Relaxed structures: Hf2Mo3Cr

In Hf2Mo3Cr, a fraction x of the Hf atoms was replaced by Zr. Every composition used one cell of 12 atoms with 4 of these sites, and the atoms and the lattice relaxed.

Hf2Mo3Cr (R-3m), relaxed in LDA (VASP):
{"group": "R-3m", "cell": {"a": 5.225, "c": 12.473}, "sites": [["Cr", "3a", 0, 0, 0], ["Hf", "6c", 0, 0, 0.3742], ["Mo", "9d", 0, 0.5, 0.5]]}

Hf2Mo3Cr (R-3m), relaxed in r2SCAN-L (VASP):
{"group": "R-3m", "cell": {"a": 5.31, "c": 12.666}, "sites": [["Cr", "3a", 0, 0, 0], ["Hf", "6c", 0, 0, 0.3742], ["Mo", "9d", 0, 0.5, 0.5]]}

Hf2Mo3Cr (R-3m), relaxed in HSEsol+SOC (our DFT code):
{"group": "R-3m", "cell": {"a": 5.272, "c": 12.424}, "sites": [["Cr", "3a", 0, 0, 0], ["Hf", "6c", 0, 0, 0.3742], ["Mo", "9d", 0, 0.5, 0.5]]}

Hf2Mo3Cr (R-3m), relaxed in WC (SIESTA):
{"group": "R-3m", "cell": {"a": 5.27, "c": 12.628}, "sites": [["Cr", "3a", 0, 0, 0], ["Hf", "6c", 0, 0, 0.3743], ["Mo", "9d", 0, 0.5, 0.5]]}

Hf3ZrMo6Cr2 (R3m), relaxed in PBEsol (our DFT code):
{"group": "R3m", "cell": {"a": 5.262, "c": 25.236}, "sites": [["Cr", "3a", 0, 0, 0.5001], ["Cr", "3a", 0, 0, 0.9999], ["Hf", "3a", 0, 0, 0.313], ["Hf", "3a", 0, 0, 0.6872], ["Hf", "3a", 0, 0, 0.8127], ["Mo", "9b", 0.0002, 0.5001, 0.2503], ["Mo", "9b", 0.1668, 0.3336, 0.0831], ["Zr", "3a", 0, 0, 0.187]]}

HfZrMo3Cr (R3m), relaxed in LDA (VASP):
{"group": "R3m", "cell": {"a": 5.24, "c": 12.521}, "sites": [["Cr", "3a", 0, 0, 0.0001], ["Hf", "3a", 0, 0, 0.6258], ["Mo", "9b", 0.0001, 0.5, 0.5], ["Zr", "3a", 0, 0, 0.374]]}

HfZrMo3Cr (R3m), relaxed in r2SCAN-L (VASP):
{"group": "R3m", "cell": {"a": 5.326, "c": 12.717}, "sites": [["Cr", "3a", 0, 0, 0.0001], ["Hf", "3a", 0, 0, 0.6258], ["Mo", "9b", 0.0001, 0.5, 0.5], ["Zr", "3a", 0, 0, 0.3741]]}

HfZrMo3Cr (R3m), relaxed in HSEsol+SOC (our DFT code):
{"group": "R3m", "cell": {"a": 5.287, "c": 12.449}, "sites": [["Cr", "3a", 0, 0, 0.0001], ["Hf", "3a", 0, 0, 0.6258], ["Mo", "9b", 0, 0.5, 0.5], ["Zr", "3a", 0, 0, 0.374]]}

HfZrMo3Cr (R3m), relaxed in WC (SIESTA):
{"group": "R3m", "cell": {"a": 5.283, "c": 12.672}, "sites": [["Cr", "3a", 0, 0, 0], ["Hf", "3a", 0, 0, 0.6257], ["Mo", "9b", 0, 0.5, 0.5], ["Zr", "3a", 0, 0, 0.3742]]}

HfZr3Mo6Cr2 (R3m), relaxed in PBEsol (our DFT code):
{"group": "R3m", "cell": {"a": 5.274, "c": 25.315}, "sites": [["Cr", "3a", 0, 0, 0.0001], ["Cr", "3a", 0, 0, 0.4999], ["Hf", "3a", 0, 0, 0.1872], ["Mo", "9b", 0.0003, 0.5001, 0.7503], ["Mo", "9b", 0.1668, 0.3336, 0.5831], ["Zr", "3a", 0, 0, 0.3128], ["Zr", "3a", 0, 0, 0.687], ["Zr", "3a", 0, 0, 0.8131]]}

Zr2Mo3Cr (R-3m), relaxed in r2SCAN (our DFT code):
{"group": "R-3m", "cell": {"a": 5.328, "c": 12.763}, "sites": [["Cr", "3a", 0, 0, 0], ["Mo", "9d", 0, 0.5, 0.5], ["Zr", "6c", 0, 0, 0.3741]]}

Zr2Mo3Cr (R-3m), relaxed in PBEsol (our DFT code):
{"group": "R-3m", "cell": {"a": 5.281, "c": 12.677}, "sites": [["Cr", "3a", 0, 0, 0], ["Mo", "9d", 0, 0.5, 0.5], ["Zr", "6c", 0, 0, 0.3741]]}

Zr2Mo3Cr (R-3m), relaxed in HSEsol+SOC (our DFT code):
{"group": "R-3m", "cell": {"a": 5.301, "c": 12.475}, "sites": [["Cr", "3a", 0, 0, 0], ["Mo", "9d", 0, 0.5, 0.5], ["Zr", "6c", 0, 0, 0.374]]}

Zr2Mo3Cr (R-3m), relaxed in HSE06 (our DFT code):
{"group": "R-3m", "cell": {"a": 5.338, "c": 12.555}, "sites": [["Cr", "3a", 0, 0, 0], ["Mo", "9d", 0, 0.5, 0.5], ["Zr", "6c", 0, 0, 0.374]]}

Zr2Mo3Cr (R-3m), relaxed in WC (SIESTA):
{"group": "R-3m", "cell": {"a": 5.298, "c": 12.714}, "sites": [["Cr", "3a", 0, 0, 0], ["Mo", "9d", 0, 0.5, 0.5], ["Zr", "6c", 0, 0, 0.3742]]}
